Relaxed structures from a DFT study of La on Mo's site in MoSe2 (P63/mmc)

They can include metastable forms and reference structures, such as a clean host or a free molecule. Learned potentials proposed many of the starting structures, and made any amorphous part.

A periodic cell (LaMo17Se36, charge -1, atomic moments summing to 1.7 μB), relaxed in r2SCAN+rVV10:
54
Lattice="9.916 0 0 4.958 8.5875 0 0 0 13.0926" pbc="T T T"
Se 1.89 0.823 1.486
Se 8.033 0.822 1.485
Se 9.919 4.097 1.492
Se 4.965 0.933 1.552
Se 3.275 3.802 1.643
Se 6.637 3.808 1.647
Se 4.961 6.703 1.645
Se 8.296 6.702 1.579
Se 11.55 6.701 1.556
Mo 3.414 1.847 3.27
Mo 6.502 1.852 3.272
La 9.912 1.908 3.267
Mo 4.947 4.762 3.271
Mo 8.262 4.886 3.273
Mo 11.568 4.896 3.272
Mo 6.704 7.576 3.268
Mo 9.925 7.641 3.271
Mo 13.123 7.566 3.27
Se 3.276 3.801 4.899
Se 6.636 3.808 4.896
Se 4.963 6.704 4.895
Se 1.889 0.823 5.048
Se 4.965 0.931 4.99
Se 8.295 6.703 4.963
Se 11.552 6.701 4.986
Se 8.036 0.823 5.053
Se 9.918 4.092 5.053
Se 3.306 1.909 8.158
Se 6.609 1.909 8.157
Se 9.916 1.908 8.155
Se 4.957 4.771 8.151
Se 8.259 4.77 8.157
Se 11.57 4.77 8.156
Se 6.608 7.632 8.158
Se 9.915 7.634 8.158
Se 13.222 7.633 8.156
Mo 1.657 0.958 9.816
Mo 4.962 0.959 9.816
Mo 8.268 0.959 9.815
Mo 3.313 3.822 9.815
Mo 6.61 3.822 9.816
Mo 9.921 3.822 9.814
Mo 4.961 6.679 9.815
Mo 8.266 6.682 9.815
Mo 11.575 6.683 9.814
Se 3.305 1.909 11.475
Se 6.611 1.909 11.475
Se 9.915 1.909 11.476
Se 4.958 4.77 11.48
Se 8.26 4.77 11.472
Se 11.571 4.771 11.472
Se 6.607 7.63 11.473
Se 9.916 7.631 11.472
Se 13.222 7.632 11.473

A periodic cell (LaMo17Se36, charge +1), relaxed in r2SCAN+rVV10:
54
Lattice="9.916 0 0 4.958 8.5875 0 0 0 13.0926" pbc="T T T"
Se 1.951 0.796 1.496
Se 8.019 0.812 1.51
Se 4.983 0.938 1.548
Se 9.932 4.149 1.494
Se 8.319 6.712 1.613
Se 11.564 6.715 1.554
Se 3.242 3.783 1.662
Se 6.64 3.811 1.679
Se 4.966 6.701 1.683
La 9.953 1.929 3.191
Mo 3.475 1.843 3.306
Mo 6.477 1.84 3.299
Mo 4.917 4.741 3.302
Mo 8.275 4.899 3.291
Mo 11.594 4.949 3.305
Mo 6.727 7.576 3.295
Mo 13.097 7.552 3.305
Mo 9.954 7.658 3.301
Se 3.25 3.788 4.942
Se 6.648 3.815 4.912
Se 4.972 6.708 4.913
Se 1.876 0.84 5.031
Se 8.087 0.852 5.016
Se 9.929 4.075 5.03
Se 8.314 6.708 4.986
Se 11.561 6.714 5.049
Se 4.986 0.939 5.054
Se 9.929 1.913 8.148
Se 4.969 4.776 8.144
Se 3.317 1.911 8.152
Se 6.625 1.913 8.151
Se 8.274 4.774 8.15
Se 11.581 4.776 8.15
Se 6.622 7.642 8.152
Se 9.93 7.641 8.153
Se 13.233 7.641 8.151
Mo 1.668 0.966 9.809
Mo 4.976 0.966 9.803
Mo 8.28 0.965 9.805
Mo 3.323 3.828 9.801
Mo 6.624 3.828 9.802
Mo 9.932 3.828 9.802
Mo 4.974 6.687 9.799
Mo 8.278 6.689 9.801
Mo 11.585 6.691 9.801
Se 3.319 1.92 11.458
Se 6.621 1.919 11.458
Se 9.926 1.919 11.466
Se 4.969 4.777 11.461
Se 8.271 4.779 11.455
Se 11.583 4.78 11.455
Se 6.619 7.636 11.457
Se 9.928 7.641 11.457
Se 13.235 7.638 11.457

A periodic cell (LaMo17Se36, charge -2, atomic moments summing to 0.9 μB), relaxed in r2SCAN+rVV10:
54
Lattice="9.916 0 0 4.958 8.5875 0 0 0 13.0926" pbc="T T T"
Se 1.867 0.834 1.476
Se 8.067 0.846 1.478
Se 9.916 4.067 1.48
Se 4.978 0.935 1.554
Se 6.61 3.813 1.641
Se 4.951 6.689 1.643
Se 8.274 6.689 1.606
Se 11.555 6.715 1.558
Se 3.254 3.792 1.653
Mo 3.413 1.819 3.27
Mo 6.519 1.867 3.271
La 9.912 1.905 3.281
Mo 4.929 4.759 3.271
Mo 8.251 4.84 3.272
Mo 11.541 4.912 3.271
Mo 6.664 7.59 3.272
Mo 9.929 7.645 3.27
Mo 13.136 7.576 3.272
Se 3.254 3.791 4.888
Se 6.61 3.813 4.899
Se 4.951 6.687 4.901
Se 8.275 6.688 4.935
Se 4.978 0.933 4.985
Se 11.555 6.714 4.983
Se 1.875 0.83 5.072
Se 8.062 0.841 5.07
Se 9.916 4.074 5.071
Se 4.957 4.77 8.146
Se 3.308 1.91 8.158
Se 6.611 1.91 8.158
Se 9.918 1.908 8.153
Se 8.258 4.769 8.157
Se 11.572 4.771 8.156
Se 6.607 7.629 8.157
Se 9.914 7.632 8.157
Se 13.225 7.633 8.155
Mo 1.657 0.956 9.815
Mo 4.962 0.957 9.816
Mo 8.269 0.957 9.815
Mo 3.313 3.821 9.815
Mo 6.607 3.821 9.816
Mo 9.919 3.821 9.815
Mo 4.96 6.675 9.815
Mo 8.264 6.68 9.815
Mo 11.573 6.682 9.814
Se 3.307 1.909 11.474
Se 6.613 1.909 11.475
Se 9.918 1.908 11.477
Se 4.958 4.769 11.484
Se 8.259 4.768 11.472
Se 11.572 4.771 11.472
Se 6.607 7.628 11.473
Se 9.915 7.63 11.473
Se 13.224 7.631 11.472

A periodic cell (LaMo17Se36, charge -3), relaxed in r2SCAN+rVV10:
54
Lattice="9.916 0 0 4.958 8.5875 0 0 0 13.0926" pbc="T T T"
Se 1.877 0.841 1.473
Se 8.061 0.84 1.465
Se 9.927 4.067 1.475
Se 4.975 0.947 1.578
Se 6.637 3.821 1.64
Se 4.975 6.704 1.644
Se 8.291 6.697 1.604
Se 11.569 6.702 1.583
Se 3.305 3.818 1.653
Mo 3.387 1.855 3.273
Mo 6.545 1.875 3.27
La 9.916 1.901 3.276
Mo 4.974 4.781 3.273
Mo 8.278 4.848 3.272
Mo 11.561 4.865 3.272
Mo 6.687 7.604 3.275
Mo 9.933 7.644 3.273
Mo 13.162 7.591 3.274
Se 3.305 3.818 4.892
Se 6.638 3.82 4.901
Se 4.974 6.702 4.906
Se 8.293 6.695 4.943
Se 4.978 0.946 4.966
Se 11.57 6.7 4.962
Se 1.88 0.842 5.074
Se 8.065 0.84 5.076
Se 9.931 4.066 5.071
Se 4.97 4.779 8.146
Se 3.319 1.916 8.157
Se 6.623 1.916 8.157
Se 9.93 1.917 8.155
Se 8.272 4.777 8.155
Se 11.583 4.779 8.154
Se 6.62 7.639 8.156
Se 9.927 7.641 8.155
Se 13.235 7.643 8.153
Mo 1.671 0.965 9.819
Mo 4.975 0.966 9.82
Mo 8.281 0.966 9.819
Mo 3.327 3.83 9.819
Mo 6.621 3.829 9.819
Mo 9.933 3.831 9.819
Mo 4.973 6.685 9.819
Mo 8.277 6.689 9.819
Mo 11.587 6.69 9.817
Se 3.319 1.916 11.484
Se 6.625 1.915 11.484
Se 9.93 1.916 11.482
Se 4.972 4.777 11.491
Se 8.272 4.777 11.481
Se 11.584 4.779 11.48
Se 6.62 7.638 11.481
Se 9.928 7.638 11.482
Se 13.235 7.64 11.481

A periodic cell (LaMo37Se76, charge -1, atomic moments summing to 1.7 μB), relaxed in r2SCAN+rVV10:
114
Lattice="-11.5687 -8.5875 0 -13.2214 5.725 0 -6.6107 0 -13.0926" pbc="T T T"
Se -18.183 -4.424 -11.584
Se -29.478 -2.067 -11.577
Se -8.517 0.804 -11.57
Se -24.739 -4.787 -11.488
Se -26.329 -1.957 -11.499
Se -9.992 -1.974 -11.487
Se -23.097 -1.916 -11.484
Se -13.255 -1.948 -11.486
Se -19.852 -1.775 -11.502
Se -16.512 -1.783 -11.504
Se -24.824 0.923 -11.487
Se -11.663 0.907 -11.497
Se -21.509 0.995 -11.484
Se -18.188 1.009 -11.485
Se -14.867 0.958 -11.496
Se -19.836 3.842 -11.459
Se -16.45 3.759 -11.489
Se -21.431 -4.795 -11.44
Se -14.933 -4.807 -11.436
Mo -14.72 -6.778 -9.818
La -18.164 -6.65 -9.819
Mo -26.376 -3.85 -9.819
Mo -23.102 -3.825 -9.819
Mo -13.248 -3.847 -9.818
Mo -19.845 -3.62 -9.819
Mo -16.521 -3.62 -9.818
Mo -24.742 -0.977 -9.819
Mo -11.627 -0.992 -9.819
Mo -8.358 -1.045 -9.819
Mo -21.491 -0.895 -9.819
Mo -18.182 -0.876 -9.819
Mo -14.863 -0.923 -9.819
Mo -10.053 1.822 -9.819
Mo -23.194 1.876 -9.819
Mo -19.848 1.938 -9.819
Mo -16.495 1.89 -9.819
Mo -13.244 1.9 -9.819
Mo -18.085 4.673 -9.819
Se -21.431 -4.795 -8.199
Se -14.933 -4.808 -8.201
Se -9.992 -1.974 -8.151
Se -23.097 -1.916 -8.154
Se -13.255 -1.948 -8.151
Se -21.508 0.995 -8.153
Se -18.188 1.009 -8.153
Se -19.836 3.842 -8.178
Se -16.258 -7.792 -8.061
Se -11.602 -4.803 -8.15
Se -18.183 -4.425 -8.054
Se -26.329 -1.957 -8.138
Se -19.852 -1.776 -8.136
Se -16.513 -1.782 -8.133
Se -8.517 0.804 -8.067
Se -11.663 0.907 -8.141
Se -14.867 0.958 -8.141
Se -16.45 3.759 -8.149
Se -13.17 3.801 -8.15
Se -18.179 -6.678 -4.945
Se -14.867 -6.678 -4.932
Se -11.567 -6.679 -4.922
Se -23.137 -3.814 -4.93
Se -19.838 -3.814 -4.933
Se -16.522 -3.814 -4.935
Se -13.22 -3.819 -4.931
Se -9.919 -3.818 -4.93
Se -21.488 -0.954 -4.929
Se -18.18 -0.954 -4.933
Se -14.872 -0.953 -4.932
Se -11.569 -0.954 -4.934
Se -8.262 -0.959 -4.936
Se -4.958 -0.959 -4.934
Se -19.832 1.908 -4.935
Se -16.528 1.908 -4.932
Se -13.223 1.91 -4.932
Se -9.921 1.912 -4.935
Se -14.874 4.773 -4.93
Mo -13.221 -7.633 -3.265
Mo -21.486 -4.77 -3.271
Mo -18.179 -4.769 -3.281
Mo -14.874 -4.769 -3.273
Mo -11.569 -4.77 -3.265
Mo -8.262 -4.77 -3.274
Mo -23.136 -1.909 -3.264
Mo -19.832 -1.908 -3.272
Mo -16.526 -1.908 -3.274
Mo -13.221 -1.908 -3.273
Mo -9.916 -1.908 -3.274
Mo -6.61 -1.911 -3.273
Mo -18.181 0.954 -3.273
Mo -14.875 0.955 -3.272
Mo -11.57 0.954 -3.274
Mo -8.264 0.955 -3.282
Mo -4.958 0.954 -3.281
Mo -16.527 3.816 -3.272
Mo -13.221 3.816 -3.273
Se -14.88 -6.678 -1.614
Se -11.569 -6.679 -1.6
Se -23.139 -3.821 -1.609
Se -19.83 -3.818 -1.614
Se -16.528 -3.817 -1.614
Se -13.226 -3.814 -1.611
Se -9.911 -3.813 -1.612
Se -6.612 -3.817 -1.611
Se -21.48 -0.951 -1.61
Se -18.178 -0.954 -1.614
Se -14.875 -0.953 -1.614
Se -11.568 -0.953 -1.614
Se -8.262 -0.951 -1.618
Se -4.959 -0.952 -1.615
Se -16.528 1.908 -1.613
Se -13.222 1.909 -1.611
Se -9.914 1.906 -1.617
Se -6.612 1.909 -1.623
Se -14.874 4.766 -1.611

A periodic cell (LaMo37Se76, atomic moments summing to 0.9 μB), relaxed in r2SCAN+rVV10:
114
Lattice="-11.5687 -8.5875 0 -13.2214 5.725 0 -6.6107 0 -13.0926" pbc="T T T"
Se -18.212 -4.45 -11.569
Se -29.471 -2.084 -11.575
Se -8.558 0.795 -11.567
Se -24.758 -4.791 -11.491
Se -21.464 -4.795 -11.45
Se -26.338 -1.961 -11.506
Se -13.286 -1.956 -11.492
Se -10.039 -1.988 -11.502
Se -23.115 -1.917 -11.488
Se -19.877 -1.785 -11.497
Se -16.54 -1.795 -11.505
Se -24.844 0.918 -11.489
Se -14.896 0.947 -11.498
Se -11.696 0.904 -11.499
Se -21.525 0.997 -11.491
Se -18.22 1.006 -11.49
Se -16.449 3.74 -11.504
Se -14.952 -4.813 -11.443
Se -19.857 3.873 -11.445
Mo -14.718 -6.775 -9.82
La -18.177 -6.685 -9.818
Mo -26.393 -3.856 -9.821
Mo -13.271 -3.851 -9.821
Mo -23.122 -3.827 -9.821
Mo -19.874 -3.644 -9.821
Mo -16.548 -3.638 -9.821
Mo -24.758 -0.982 -9.822
Mo -11.658 -1.001 -9.822
Mo -8.44 -1.05 -9.821
Mo -21.515 -0.891 -9.821
Mo -18.206 -0.878 -9.821
Mo -14.89 -0.933 -9.822
Mo -10.088 1.832 -9.821
Mo -23.209 1.874 -9.822
Mo -19.871 1.946 -9.821
Mo -16.528 1.882 -9.821
Mo -13.274 1.895 -9.821
Mo -18.046 4.662 -9.821
Se -21.464 -4.795 -8.192
Se -14.951 -4.813 -8.198
Se -11.623 -4.807 -8.154
Se -13.285 -1.955 -8.151
Se -23.115 -1.917 -8.154
Se -6.636 -1.852 -8.197
Se -21.525 0.997 -8.152
Se -18.22 1.006 -8.153
Se -13.189 3.796 -8.152
Se -16.249 -7.81 -8.065
Se -18.212 -4.448 -8.071
Se -26.337 -1.962 -8.136
Se -10.039 -1.988 -8.141
Se -19.878 -1.785 -8.145
Se -16.54 -1.794 -8.138
Se -8.56 0.794 -8.074
Se -14.896 0.947 -8.145
Se -11.696 0.903 -8.144
Se -16.449 3.739 -8.138
Se -18.177 -6.677 -4.947
Se -14.865 -6.677 -4.932
Se -11.566 -6.677 -4.922
Se -23.137 -3.812 -4.932
Se -19.837 -3.811 -4.936
Se -16.521 -3.812 -4.937
Se -13.219 -3.817 -4.931
Se -9.919 -3.817 -4.929
Se -21.488 -0.952 -4.93
Se -18.18 -0.952 -4.935
Se -14.871 -0.951 -4.933
Se -11.569 -0.952 -4.934
Se -8.263 -0.958 -4.937
Se -4.957 -0.958 -4.935
Se -19.833 1.911 -4.935
Se -16.527 1.909 -4.932
Se -13.222 1.912 -4.933
Se -9.921 1.913 -4.937
Se -14.873 4.775 -4.93
Mo -13.221 -7.632 -3.265
Mo -21.485 -4.769 -3.275
Mo -18.178 -4.768 -3.284
Mo -14.874 -4.768 -3.274
Mo -11.569 -4.768 -3.265
Mo -8.263 -4.768 -3.274
Mo -23.135 -1.907 -3.265
Mo -19.831 -1.906 -3.275
Mo -16.526 -1.906 -3.276
Mo -13.221 -1.907 -3.274
Mo -9.916 -1.906 -3.275
Mo -6.61 -1.909 -3.275
Mo -18.181 0.956 -3.275
Mo -14.874 0.957 -3.274
Mo -11.57 0.956 -3.275
Mo -8.263 0.956 -3.285
Mo -4.957 0.955 -3.282
Mo -16.526 3.817 -3.273
Mo -13.221 3.818 -3.274
Se -14.88 -6.676 -1.615
Se -11.568 -6.678 -1.601
Se -23.136 -3.821 -1.613
Se -19.829 -3.817 -1.619
Se -16.528 -3.816 -1.618
Se -13.226 -3.812 -1.612
Se -9.911 -3.811 -1.612
Se -6.611 -3.815 -1.614
Se -18.177 -0.953 -1.617
Se -14.875 -0.952 -1.616
Se -11.568 -0.951 -1.615
Se -21.478 -0.949 -1.612
Se -8.262 -0.949 -1.62
Se -4.958 -0.95 -1.618
Se -16.528 1.909 -1.615
Se -13.221 1.911 -1.614
Se -9.913 1.908 -1.62
Se -6.611 1.911 -1.627
Se -14.874 4.768 -1.612

A periodic cell (LaMo37Se76, charge -2, atomic moments summing to 0.8 μB), relaxed in r2SCAN+rVV10:
114
Lattice="-11.5687 -8.5875 0 -13.2214 5.725 0 -6.6107 0 -13.0926" pbc="T T T"
Se -18.203 -4.471 -11.57
Se -29.502 -2.067 -11.571
Se -8.547 0.794 -11.578
Se -24.764 -4.795 -11.484
Se -26.355 -1.959 -11.492
Se -10.021 -1.983 -11.488
Se -23.115 -1.92 -11.483
Se -13.279 -1.95 -11.484
Se -19.872 -1.807 -11.49
Se -16.537 -1.808 -11.491
Se -24.841 0.914 -11.484
Se -14.893 0.948 -11.498
Se -11.679 0.907 -11.489
Se -21.524 0.988 -11.484
Se -18.211 0.997 -11.484
Se -16.469 3.75 -11.489
Se -21.471 -4.795 -11.448
Se -14.938 -4.806 -11.442
Se -19.859 3.849 -11.448
Mo -14.751 -6.761 -9.818
La -18.208 -6.69 -9.814
Mo -26.399 -3.857 -9.818
Mo -13.267 -3.851 -9.819
Mo -23.125 -3.83 -9.818
Mo -19.875 -3.675 -9.818
Mo -16.542 -3.667 -9.818
Mo -8.402 -1.052 -9.818
Mo -24.759 -0.989 -9.819
Mo -11.649 -1 -9.818
Mo -21.507 -0.9 -9.819
Mo -18.204 -0.889 -9.819
Mo -14.89 -0.925 -9.819
Mo -10.07 1.848 -9.818
Mo -23.212 1.869 -9.819
Mo -19.867 1.934 -9.818
Mo -16.518 1.88 -9.819
Mo -13.275 1.886 -9.818
Mo -18.089 4.675 -9.818
Se -21.472 -4.795 -8.188
Se -14.937 -4.806 -8.194
Se -11.62 -4.811 -8.153
Se -13.279 -1.95 -8.153
Se -23.115 -1.92 -8.155
Se -21.524 0.988 -8.153
Se -18.211 0.996 -8.153
Se -19.859 3.848 -8.187
Se -13.196 3.792 -8.153
Se -16.278 -7.794 -8.062
Se -18.203 -4.468 -8.064
Se -26.354 -1.959 -8.144
Se -10.022 -1.984 -8.148
Se -19.872 -1.806 -8.147
Se -16.537 -1.807 -8.145
Se -8.55 0.792 -8.055
Se -14.893 0.948 -8.139
Se -11.68 0.907 -8.148
Se -16.469 3.749 -8.147
Se -18.177 -6.678 -4.946
Se -14.866 -6.677 -4.933
Se -11.566 -6.678 -4.922
Se -23.137 -3.813 -4.931
Se -19.837 -3.814 -4.935
Se -16.522 -3.814 -4.937
Se -13.218 -3.818 -4.931
Se -9.918 -3.818 -4.929
Se -21.487 -0.954 -4.929
Se -18.179 -0.954 -4.934
Se -14.871 -0.954 -4.932
Se -11.568 -0.954 -4.934
Se -8.261 -0.959 -4.936
Se -4.957 -0.958 -4.935
Se -19.832 1.908 -4.935
Se -16.527 1.908 -4.932
Se -13.221 1.91 -4.932
Se -9.919 1.913 -4.935
Se -14.873 4.774 -4.931
Mo -13.22 -7.633 -3.264
Mo -21.486 -4.77 -3.271
Mo -18.179 -4.769 -3.281
Mo -14.874 -4.769 -3.273
Mo -11.568 -4.77 -3.263
Mo -8.261 -4.769 -3.271
Mo -23.136 -1.908 -3.262
Mo -19.831 -1.907 -3.272
Mo -16.525 -1.908 -3.274
Mo -13.22 -1.908 -3.271
Mo -9.915 -1.908 -3.272
Mo -6.609 -1.91 -3.271
Mo -18.18 0.954 -3.272
Mo -14.873 0.955 -3.272
Mo -11.569 0.955 -3.273
Mo -8.263 0.955 -3.282
Mo -4.956 0.955 -3.28
Mo -16.526 3.817 -3.272
Mo -13.221 3.817 -3.272
Se -14.879 -6.677 -1.612
Se -11.568 -6.679 -1.598
Se -23.138 -3.821 -1.607
Se -19.829 -3.818 -1.613
Se -16.528 -3.817 -1.614
Se -13.225 -3.814 -1.608
Se -9.911 -3.813 -1.608
Se -6.61 -3.817 -1.609
Se -21.479 -0.951 -1.608
Se -18.177 -0.955 -1.613
Se -14.874 -0.953 -1.612
Se -11.567 -0.953 -1.611
Se -8.261 -0.95 -1.616
Se -4.957 -0.951 -1.613
Se -16.527 1.908 -1.612
Se -13.22 1.909 -1.61
Se -9.913 1.906 -1.616
Se -6.61 1.91 -1.622
Se -14.873 4.767 -1.609

A periodic cell (LaMo37Se76, charge -3), relaxed in r2SCAN+rVV10:
114
Lattice="-11.5687 -8.5875 0 -13.2214 5.725 0 -6.6107 0 -13.0926" pbc="T T T"
Se -18.183 -4.481 -11.6
Se -29.499 -2.055 -11.598
Se -8.518 0.805 -11.599
Se -24.751 -4.789 -11.483
Se -9.995 -1.969 -11.49
Se -26.358 -1.946 -11.489
Se -23.102 -1.916 -11.481
Se -13.258 -1.94 -11.483
Se -19.849 -1.817 -11.489
Se -16.521 -1.825 -11.491
Se -24.819 0.921 -11.481
Se -11.651 0.916 -11.489
Se -21.503 0.989 -11.481
Se -18.189 0.995 -11.482
Se -14.876 0.952 -11.495
Se -16.459 3.765 -11.49
Se -21.451 -4.79 -11.447
Se -14.912 -4.797 -11.446
Se -19.838 3.854 -11.447
La -18.185 -6.683 -9.819
Mo -14.754 -6.737 -9.819
Mo -26.39 -3.848 -9.819
Mo -23.11 -3.826 -9.819
Mo -13.246 -3.842 -9.819
Mo -19.852 -3.685 -9.82
Mo -16.514 -3.685 -9.819
Mo -24.748 -0.985 -9.819
Mo -11.626 -0.99 -9.819
Mo -8.376 -1.041 -9.82
Mo -21.486 -0.902 -9.819
Mo -18.184 -0.895 -9.82
Mo -14.877 -0.924 -9.82
Mo -23.189 1.881 -9.819
Mo -19.844 1.935 -9.819
Mo -16.501 1.89 -9.82
Mo -13.253 1.89 -9.819
Mo -10.042 1.855 -9.82
Mo -18.077 4.688 -9.819
Se -21.451 -4.79 -8.192
Se -14.912 -4.797 -8.192
Se -11.597 -4.804 -8.157
Se -23.101 -1.916 -8.158
Se -13.258 -1.94 -8.156
Se -19.848 -1.817 -8.15
Se -21.503 0.989 -8.157
Se -18.189 0.995 -8.157
Se -13.182 3.799 -8.156
Se -19.838 3.853 -8.192
Se -9.994 -1.968 -8.149
Se -26.358 -1.946 -8.149
Se -16.521 -1.824 -8.148
Se -11.65 0.917 -8.15
Se -14.876 0.952 -8.143
Se -16.459 3.765 -8.149
Se -16.279 -7.78 -8.04
Se -18.182 -4.481 -8.04
Se -8.518 0.804 -8.039
Se -18.178 -6.679 -4.945
Se -14.869 -6.677 -4.934
Se -11.567 -6.679 -4.926
Se -23.136 -3.814 -4.934
Se -19.838 -3.815 -4.935
Se -16.523 -3.815 -4.937
Se -13.219 -3.818 -4.934
Se -9.918 -3.818 -4.932
Se -21.487 -0.955 -4.931
Se -18.18 -0.954 -4.935
Se -14.872 -0.954 -4.933
Se -11.568 -0.955 -4.935
Se -8.261 -0.959 -4.935
Se -4.959 -0.958 -4.935
Se -19.831 1.909 -4.937
Se -16.527 1.908 -4.933
Se -13.221 1.909 -4.935
Se -9.918 1.913 -4.936
Se -14.874 4.773 -4.934
Mo -13.221 -7.633 -3.267
Mo -21.486 -4.769 -3.269
Mo -18.178 -4.768 -3.28
Mo -14.874 -4.768 -3.274
Mo -11.568 -4.77 -3.266
Mo -8.261 -4.769 -3.275
Mo -23.136 -1.908 -3.265
Mo -19.832 -1.908 -3.272
Mo -16.526 -1.909 -3.274
Mo -13.22 -1.908 -3.272
Mo -9.915 -1.908 -3.273
Mo -6.609 -1.91 -3.27
Mo -18.18 0.955 -3.272
Mo -14.873 0.956 -3.273
Mo -11.568 0.955 -3.275
Mo -8.262 0.954 -3.281
Mo -4.956 0.955 -3.279
Mo -16.526 3.817 -3.273
Mo -13.22 3.816 -3.275
Se -14.878 -6.676 -1.612
Se -11.569 -6.679 -1.6
Se -23.14 -3.82 -1.608
Se -19.829 -3.817 -1.612
Se -16.528 -3.817 -1.612
Se -13.225 -3.815 -1.609
Se -9.911 -3.815 -1.61
Se -6.61 -3.818 -1.608
Se -21.481 -0.951 -1.609
Se -18.177 -0.954 -1.612
Se -14.874 -0.953 -1.613
Se -11.568 -0.953 -1.611
Se -8.262 -0.952 -1.614
Se -4.957 -0.952 -1.611
Se -16.526 1.908 -1.612
Se -13.22 1.909 -1.61
Se -9.914 1.906 -1.615
Se -6.611 1.91 -1.62
Se -14.872 4.767 -1.611

A periodic cell (LaMo17Se36, charge +1), relaxed in HSE06:
54
Lattice="9.916 0 0 4.958 8.5875 0 0 0 13.0926" pbc="T T T"
Se 1.973 0.78 1.52
Se 7.988 0.794 1.533
Se 9.929 4.181 1.518
Se 4.979 0.932 1.562
Se 8.325 6.716 1.614
Se 11.557 6.715 1.567
Se 3.247 3.786 1.685
Se 6.644 3.811 1.7
Se 4.967 6.705 1.703
La 9.948 1.927 3.201
Mo 3.481 1.839 3.3
Mo 6.464 1.835 3.296
Mo 4.925 4.745 3.298
Mo 8.268 4.922 3.289
Mo 11.595 4.957 3.3
Mo 13.088 7.543 3.3
Mo 6.742 7.559 3.291
Mo 9.949 7.655 3.297
Se 3.252 3.788 4.912
Se 6.651 3.812 4.887
Se 4.972 6.71 4.887
Se 1.909 0.816 5.01
Se 8.05 0.829 4.995
Se 4.982 0.932 5.034
Se 9.926 4.112 5.011
Se 8.321 6.712 4.979
Se 11.555 6.713 5.029
Se 3.318 1.913 8.174
Se 6.625 1.914 8.172
Se 9.93 1.914 8.171
Se 4.97 4.777 8.168
Se 8.275 4.776 8.173
Se 11.582 4.777 8.172
Se 6.623 7.642 8.174
Se 9.93 7.642 8.174
Se 13.234 7.641 8.172
Mo 1.669 0.967 9.81
Mo 4.976 0.966 9.806
Mo 8.281 0.966 9.807
Mo 3.324 3.829 9.803
Mo 6.626 3.828 9.804
Mo 9.933 3.828 9.805
Mo 4.975 6.689 9.802
Mo 8.28 6.691 9.804
Mo 11.586 6.691 9.803
Se 3.32 1.92 11.439
Se 6.622 1.918 11.439
Se 9.927 1.918 11.445
Se 4.97 4.778 11.441
Se 8.273 4.78 11.437
Se 11.583 4.781 11.437
Se 6.62 7.637 11.438
Se 9.93 7.641 11.438
Se 13.235 7.639 11.439

A periodic cell (LaMo17Se36, net moment 1 μB), relaxed in HSE06:
54
Lattice="9.916 0 0 4.958 8.5875 0 0 0 13.0926" pbc="T T T"
Se 1.908 0.803 1.504
Se 8.015 0.81 1.506
Se 9.911 4.114 1.514
Se 4.961 0.933 1.583
Se 8.301 6.701 1.578
Se 11.544 6.696 1.576
Se 3.282 3.807 1.662
Se 6.634 3.812 1.663
Se 4.961 6.712 1.663
Mo 3.409 1.848 3.27
Mo 6.509 1.853 3.27
La 9.907 1.891 3.269
Mo 4.953 4.772 3.27
Mo 8.258 4.906 3.272
Mo 11.561 4.895 3.271
Mo 6.726 7.56 3.268
Mo 9.915 7.631 3.27
Mo 13.109 7.563 3.27
Se 3.283 3.806 4.879
Se 6.633 3.81 4.877
Se 4.963 6.712 4.877
Se 1.909 0.802 5.033
Se 8.017 0.81 5.033
Se 4.962 0.932 4.957
Se 9.911 4.109 5.028
Se 8.3 6.702 4.962
Se 11.545 6.695 4.965
Se 3.307 1.91 8.182
Se 6.61 1.91 8.182
Se 9.917 1.909 8.178
Se 4.958 4.771 8.176
Se 8.261 4.771 8.182
Se 11.571 4.771 8.18
Se 6.61 7.632 8.183
Se 9.917 7.635 8.182
Se 13.223 7.633 8.181
Mo 1.657 0.959 9.817
Mo 4.963 0.96 9.816
Mo 8.269 0.96 9.816
Mo 3.312 3.822 9.816
Mo 6.612 3.822 9.816
Mo 9.921 3.821 9.815
Mo 4.962 6.68 9.815
Mo 8.267 6.683 9.816
Mo 11.574 6.683 9.815
Se 8.261 4.771 11.448
Se 11.571 4.772 11.45
Se 6.609 7.631 11.45
Se 9.917 7.634 11.45
Se 13.223 7.633 11.45
Se 3.307 1.911 11.451
Se 6.611 1.91 11.451
Se 9.917 1.91 11.454
Se 4.958 4.771 11.456

A periodic cell (LaMo17Se36, charge -1, net moment 2 μB), relaxed in HSE06:
54
Lattice="9.916 0 0 4.958 8.5875 0 0 0 13.0926" pbc="T T T"
Se 1.897 0.813 1.503
Se 8.026 0.818 1.51
Se 9.916 4.106 1.507
Se 4.963 0.931 1.577
Se 8.295 6.702 1.593
Se 11.548 6.702 1.58
Se 3.275 3.801 1.672
Se 6.635 3.807 1.668
Se 4.959 6.701 1.665
Mo 3.415 1.839 3.27
Mo 6.501 1.852 3.271
La 9.921 1.909 3.268
Mo 4.952 4.766 3.271
Mo 8.256 4.897 3.272
Mo 11.564 4.905 3.271
Mo 6.706 7.562 3.269
Mo 9.922 7.64 3.271
Mo 13.125 7.565 3.27
Se 3.275 3.8 4.869
Se 6.634 3.807 4.873
Se 4.96 6.702 4.876
Se 8.294 6.703 4.948
Se 1.897 0.814 5.033
Se 8.028 0.819 5.029
Se 4.963 0.93 4.964
Se 9.916 4.102 5.035
Se 11.55 6.702 4.962
Se 3.307 1.911 8.181
Se 6.61 1.91 8.181
Se 9.917 1.909 8.177
Se 4.958 4.771 8.174
Se 8.26 4.771 8.18
Se 11.571 4.771 8.18
Se 6.609 7.632 8.181
Se 9.916 7.635 8.181
Se 13.223 7.633 8.18
Mo 1.657 0.958 9.816
Mo 4.962 0.959 9.816
Mo 8.268 0.959 9.816
Mo 3.312 3.822 9.816
Mo 6.611 3.822 9.816
Mo 9.92 3.821 9.815
Mo 4.961 6.679 9.815
Mo 8.266 6.683 9.816
Mo 11.574 6.683 9.815
Se 8.261 4.771 11.45
Se 11.572 4.772 11.45
Se 3.307 1.91 11.451
Se 6.611 1.91 11.451
Se 9.917 1.909 11.454
Se 4.959 4.771 11.457
Se 6.609 7.631 11.451
Se 9.917 7.632 11.45
Se 13.223 7.632 11.45
